Relaxed structures: ZnO2

The amount of Mg in ZnO2 was varied, by putting it in place of one Zn atom in cells of 48, 24 and 12 atoms. In each cell the atoms and the lattice relaxed.

Mg substituting for Zn in ZnO2 (Pa-3), 6.25% Mg, relaxed in HSE06:
{"group": "R-3", "cell": {"a": 13.812, "c": 8.453}, "sites": [["Mg", "3a", 0, 0, 0], ["O", "6c", 0, 0, 0.4142], ["O", "18f", 0.0001, 0.5001, 0.4142], ["O", "18f", 0.0258, 0.1368, 0.1368], ["O", "18f", 0.0262, 0.6381, 0.1378], ["O", "18f", 0.0286, 0.2215, 0.4714], ["O", "18f", 0.0547, 0.8599, 0.1947], ["Zn", "9e", 0, 0.5, 0], ["Zn", "18f", 0, 0.7502, 0.9995], ["Zn", "18f", 0.0831, 0.9165, 0.667]]}

Mg substituting for Zn in ZnO2 (Pa-3), 6.25% Mg, relaxed in PBEsol:
{"group": "R-3", "cell": {"a": 13.771, "c": 8.426}, "sites": [["Mg", "3a", 0, 0, 0], ["O", "6c", 0, 0, 0.4124], ["O", "18f", 0.0001, 0.5001, 0.4124], ["O", "18f", 0.0245, 0.1366, 0.1366], ["O", "18f", 0.0251, 0.6376, 0.1371], ["O", "18f", 0.0293, 0.2209, 0.471], ["O", "18f", 0.0541, 0.8588, 0.1953], ["Zn", "9e", 0, 0.5, 0], ["Zn", "18f", 0, 0.2499, 0.0006], ["Zn", "18f", 0.0831, 0.9163, 0.6668]]}

Mg substituting for Zn in ZnO2 (Pa-3), 6.25% Mg, relaxed in r2SCAN:
{"group": "R-3", "cell": {"a": 13.779, "c": 8.432}, "sites": [["Mg", "3a", 0, 0, 0], ["O", "6c", 0, 0, 0.4122], ["O", "18f", 0.0001, 0.5001, 0.4122], ["O", "18f", 0.0244, 0.1363, 0.1363], ["O", "18f", 0.0249, 0.6375, 0.1371], ["O", "18f", 0.0293, 0.2208, 0.4708], ["O", "18f", 0.0541, 0.8586, 0.1954], ["Zn", "9e", 0, 0.5, 0], ["Zn", "18f", 0, 0.7501, 0.9995], ["Zn", "18f", 0.0831, 0.9164, 0.6669]]}

Mg substituting for Zn in ZnO2 (Pa-3), 12.5% Mg, relaxed in HSE06:
{"group": "R-3", "cell": {"a": 6.903, "c": 16.889}, "sites": [["Mg", "3a", 0, 0, 0], ["O", "6c", 0, 0, 0.2072], ["O", "6c", 0, 0, 0.293], ["O", "18f", 0.0515, 0.7778, 0.0684], ["O", "18f", 0.0532, 0.7763, 0.5691], ["Zn", "3b", 0, 0, 0.5], ["Zn", "9d", 0, 0.5, 0.5], ["Zn", "9e", 0, 0.5, 0]]}

Mg substituting for Zn in ZnO2 (Pa-3), 12.5% Mg, relaxed in PBEsol:
{"group": "R-3", "cell": {"a": 6.885, "c": 16.838}, "sites": [["Mg", "3a", 0, 0, 0], ["O", "6c", 0, 0, 0.2062], ["O", "6c", 0, 0, 0.2939], ["O", "18f", 0.0489, 0.7755, 0.0683], ["O", "18f", 0.0512, 0.7754, 0.5689], ["Zn", "3b", 0, 0, 0.5], ["Zn", "9d", 0, 0.5, 0.5], ["Zn", "9e", 0, 0.5, 0]]}

Mg substituting for Zn in ZnO2 (Pa-3), 12.5% Mg, relaxed in r2SCAN:
{"group": "R-3", "cell": {"a": 6.888, "c": 16.849}, "sites": [["Mg", "3a", 0, 0, 0], ["O", "6c", 0, 0, 0.2062], ["O", "6c", 0, 0, 0.294], ["O", "18f", 0.0487, 0.7759, 0.0682], ["O", "18f", 0.0508, 0.7752, 0.5688], ["Zn", "3b", 0, 0, 0.5], ["Zn", "9d", 0, 0.5, 0.5], ["Zn", "9e", 0, 0.5, 0]]}

Mg substituting for Zn in ZnO2 (Pa-3), 25% Mg, relaxed in HSE06:
{"group": "R-3", "cell": {"a": 6.897, "c": 8.428}, "sites": [["Mg", "3a", 0, 0, 0], ["O", "6c", 0, 0, 0.414], ["O", "18f", 0.0524, 0.2745, 0.863], ["Zn", "9e", 0, 0.5, 0]]}

Mg substituting for Zn in ZnO2 (Pa-3), 25% Mg, relaxed in PBEsol:
{"group": "R-3", "cell": {"a": 6.885, "c": 8.406}, "sites": [["Mg", "3a", 0, 0, 0], ["O", "6c", 0, 0, 0.4123], ["O", "18f", 0.0501, 0.2742, 0.8631], ["Zn", "9e", 0, 0.5, 0]]}

Mg substituting for Zn in ZnO2 (Pa-3), 25% Mg, relaxed in r2SCAN:
{"group": "R-3", "cell": {"a": 6.885, "c": 8.411}, "sites": [["Mg", "3a", 0, 0, 0], ["O", "6c", 0, 0, 0.412], ["O", "18f", 0.0498, 0.2736, 0.8634], ["Zn", "9e", 0, 0.5, 0]]}
